Relaxed structures: Ag7Cu2

In Ag7Cu2, one Ag atom in 28 (site 2 of 4) was replaced by Pt or Pb. All runs used one cell of 36 atoms, in which the atoms and the lattice relaxed.

Pt substituting for Ag (site 2 of 4) in Ag7Cu2 (P-3m1), 1 in 28, relaxed in r2SCAN:
{"group": "P3m1", "cell": {"a": 5.715, "c": 20.39}, "sites": [["Ag", "1a", 0, 0, 0.0002], ["Ag", "1a", 0, 0, 0.6493], ["Ag", "1b", "1/3", "2/3", 0.2331], ["Ag", "1b", "1/3", "2/3", 0.8835], ["Ag", "1c", "2/3", "1/3", 0.1189], ["Ag", "1c", "2/3", "1/3", 0.7657], ["Ag", "3d", 0, 0.5, 0.3513], ["Ag", "3d", 0.0009, 0.5005, 0.6482], ["Ag", "3d", 0.1665, 0.3329, 0.1173], ["Ag", "3d", 0.1668, 0.3336, 0.7661], ["Ag", "3d", 0.3316, 0.1658, 0.2353], ["Ag", "3d", 0.3334, 0.1667, 0.8831], ["Ag", "3d", 0.5003, 0.0005, 0.0004], ["Cu", "1b", "1/3", "2/3", 0.5414], ["Cu", "1c", "2/3", "1/3", 0.4561], ["Cu", "3d", 0.1594, 0.3189, 0.4534], ["Cu", "3d", 0.3315, 0.1657, 0.5449], ["Pt", "1a", 0, 0, 0.3518]]}

Pt substituting for Ag (site 2 of 4) in Ag7Cu2 (P-3m1), 1 in 28, relaxed in PBEsol:
{"group": "P3m1", "cell": {"a": 5.649, "c": 20.22}, "sites": [["Ag", "1a", 0, 0, 0.0002], ["Ag", "1a", 0, 0, 0.6502], ["Ag", "1b", "1/3", "2/3", 0.2325], ["Ag", "1b", "1/3", "2/3", 0.8838], ["Ag", "1c", "2/3", "1/3", 0.1182], ["Ag", "1c", "2/3", "1/3", 0.7666], ["Ag", "3d", 0, 0.5, 0.35], ["Ag", "3d", 0.0007, 0.5003, 0.6494], ["Ag", "3d", 0.1665, 0.3331, 0.1168], ["Ag", "3d", 0.1668, 0.3336, 0.7668], ["Ag", "3d", 0.3318, 0.1659, 0.2344], ["Ag", "3d", 0.3334, 0.1667, 0.8835], ["Ag", "3d", 0.5002, 0.0004, 0.0004], ["Cu", "1b", "1/3", "2/3", 0.543], ["Cu", "1c", "2/3", "1/3", 0.4551], ["Cu", "3d", 0.1613, 0.3227, 0.453], ["Cu", "3d", 0.3323, 0.1661, 0.5455], ["Pt", "1a", 0, 0, 0.3508]]}

Pb substituting for Ag (site 2 of 4) in Ag7Cu2 (P-3m1), 1 in 28, relaxed in r2SCAN:
{"group": "P3m1", "cell": {"a": 5.758, "c": 20.542}, "sites": [["Ag", "1a", 0, 0, 0.6482], ["Ag", "1a", 0, 0, 0.9983], ["Ag", "1b", "1/3", "2/3", 0.2306], ["Ag", "1b", "1/3", "2/3", 0.8823], ["Ag", "1c", "2/3", "1/3", 0.1135], ["Ag", "1c", "2/3", "1/3", 0.7677], ["Ag", "3d", 0.0002, 0.5001, 0.3487], ["Ag", "3d", 0.0004, 0.5002, 0.9982], ["Ag", "3d", 0.1662, 0.3324, 0.7666], ["Ag", "3d", 0.1666, 0.3331, 0.1142], ["Ag", "3d", 0.3329, 0.1664, 0.8827], ["Ag", "3d", 0.3354, 0.1677, 0.2298], ["Ag", "3d", 0.5011, 0.0023, 0.6514], ["Cu", "1b", "1/3", "2/3", 0.5525], ["Cu", "1c", "2/3", "1/3", 0.4555], ["Cu", "3d", 0.1829, 0.3658, 0.4599], ["Cu", "3d", 0.3394, 0.1697, 0.5459], ["Pb", "1a", 0, 0, 0.3593]]}

Pb substituting for Ag (site 2 of 4) in Ag7Cu2 (P-3m1), 1 in 28, relaxed in PBEsol:
{"group": "P3m1", "cell": {"a": 5.693, "c": 20.333}, "sites": [["Ag", "1a", 0, 0, 0.6502], ["Ag", "1a", 0, 0, 0.9983], ["Ag", "1b", "1/3", "2/3", 0.2302], ["Ag", "1b", "1/3", "2/3", 0.8828], ["Ag", "1c", "2/3", "1/3", 0.113], ["Ag", "1c", "2/3", "1/3", 0.7682], ["Ag", "3d", 0, 0.5, 0.3481], ["Ag", "3d", 0.0004, 0.5002, 0.9982], ["Ag", "3d", 0.1664, 0.3328, 0.7674], ["Ag", "3d", 0.1667, 0.3334, 0.1138], ["Ag", "3d", 0.333, 0.1665, 0.8831], ["Ag", "3d", 0.3356, 0.1678, 0.2291], ["Ag", "3d", 0.501, 0.002, 0.6523], ["Cu", "1b", "1/3", "2/3", 0.5524], ["Cu", "1c", "2/3", "1/3", 0.4552], ["Cu", "3d", 0.1806, 0.3613, 0.4589], ["Cu", "3d", 0.3368, 0.1684, 0.5469], ["Pb", "1a", 0, 0, 0.356]]}
